Relaxed structures: ZnO

In ZnO, one Zn atom in 16 was replaced by Pd or Pt. All runs used one cell of 32 atoms, in which the atoms and the lattice relaxed.

ZnO (F-43m), relaxed in AM05 (SIESTA):
{"group": "F-43m", "cell": {"a": 4.552}, "sites": [["O", "4d", 0.25, 0.25, 0.75], ["Zn", "4a", 0, 0, 0]]}

Pd substituting for Zn in ZnO (F-43m), 1 in 16, spin-polarized, relaxed in r2SCAN (our DFT code):
{"group": "I-43m", "cell": {"a": 9.151}, "sites": [["O", "8c", 0.1358, 0.1358, 0.8642], ["O", "24g", 0.124, 0.124, 0.375], ["Pd", "2a", 0, 0, 0], ["Zn", "6b", 0, 0, 0.5], ["Zn", "24g", 0.0017, 0.252, 0.252]]}

Pd substituting for Zn in ZnO (F-43m), 1 in 16, spin-polarized, relaxed in PBEsol (VASP):
{"group": "I-43m", "cell": {"a": 9.157}, "sites": [["O", "8c", 0.1348, 0.1348, 0.8652], ["O", "24g", 0.1242, 0.1242, 0.3751], ["Pd", "2a", 0, 0, 0], ["Zn", "6b", 0, 0, 0.5], ["Zn", "24g", 0.0018, 0.2516, 0.2516]]}

Pd substituting for Zn in ZnO (F-43m), 1 in 16, spin-polarized, relaxed in PBEsol+U (our DFT code):
{"group": "I-43m", "cell": {"a": 9.161}, "sites": [["O", "8c", 0.1344, 0.1344, 0.8656], ["O", "24g", 0.1242, 0.1242, 0.3751], ["Pd", "2a", 0, 0, 0], ["Zn", "6b", 0, 0, 0.5], ["Zn", "24g", 0.0018, 0.2519, 0.2519]]}

Pd substituting for Zn in ZnO (F-43m), 1 in 16, spin-polarized, relaxed in r2SCAN+rVV10 (our DFT code):
{"group": "I-43m", "cell": {"a": 9.122}, "sites": [["O", "8c", 0.1359, 0.1359, 0.8641], ["O", "24g", 0.124, 0.124, 0.375], ["Pd", "2a", 0, 0, 0], ["Zn", "6b", 0, 0, 0.5], ["Zn", "24g", 0.0018, 0.252, 0.252]]}

Pd substituting for Zn in ZnO (F-43m), 1 in 16, spin-polarized, relaxed in AM05 (SIESTA):
{"group": "I-43m", "cell": {"a": 9.148}, "sites": [["O", "8c", 0.1354, 0.1354, 0.8646], ["O", "24g", 0.1243, 0.3757, 0.6243], ["Pd", "2a", 0, 0, 0], ["Zn", "6b", 0, 0, 0.5], ["Zn", "24g", 0.0026, 0.2517, 0.2517]]}

Pt substituting for Zn in ZnO (F-43m), 1 in 16, spin-polarized, relaxed in r2SCAN (our DFT code):
{"group": "I-43m", "cell": {"a": 9.159}, "sites": [["O", "8c", 0.1369, 0.1369, 0.8631], ["O", "24g", 0.1241, 0.1241, 0.3753], ["Pt", "2a", 0, 0, 0], ["Zn", "6b", 0, 0, 0.5], ["Zn", "24g", 0.0027, 0.2523, 0.2523]]}

Pt substituting for Zn in ZnO (F-43m), 1 in 16, spin-polarized, relaxed in PBEsol (VASP):
{"group": "I-43m", "cell": {"a": 9.167}, "sites": [["O", "8c", 0.1357, 0.1357, 0.8643], ["O", "24g", 0.1243, 0.1243, 0.3755], ["Pt", "2a", 0, 0, 0], ["Zn", "6b", 0, 0, 0.5], ["Zn", "24g", 0.0029, 0.252, 0.252]]}

Pt substituting for Zn in ZnO (F-43m), 1 in 16, spin-polarized, relaxed in PBEsol+U (our DFT code):
{"group": "I-43m", "cell": {"a": 9.169}, "sites": [["O", "8c", 0.1354, 0.1354, 0.8646], ["O", "24g", 0.1242, 0.1242, 0.3754], ["Pt", "2a", 0, 0, 0], ["Zn", "6b", 0, 0, 0.5], ["Zn", "24g", 0.0028, 0.2522, 0.2522]]}

Pt substituting for Zn in ZnO (F-43m), 1 in 16, spin-polarized, relaxed in r2SCAN+rVV10 (our DFT code):
{"group": "I-43m", "cell": {"a": 9.129}, "sites": [["O", "8c", 0.137, 0.137, 0.863], ["O", "24g", 0.1241, 0.1241, 0.3754], ["Pt", "2a", 0, 0, 0], ["Zn", "6b", 0, 0, 0.5], ["Zn", "24g", 0.0028, 0.2523, 0.2523]]}

Pt substituting for Zn in ZnO (F-43m), 1 in 16, spin-polarized, relaxed in AM05 (SIESTA):
{"group": "I-43m", "cell": {"a": 9.149}, "sites": [["O", "8c", 0.1364, 0.1364, 0.8636], ["O", "24g", 0.124, 0.3757, 0.6243], ["Pt", "2a", 0, 0, 0], ["Zn", "6b", 0, 0, 0.5], ["Zn", "24g", 0.0036, 0.2519, 0.2519]]}
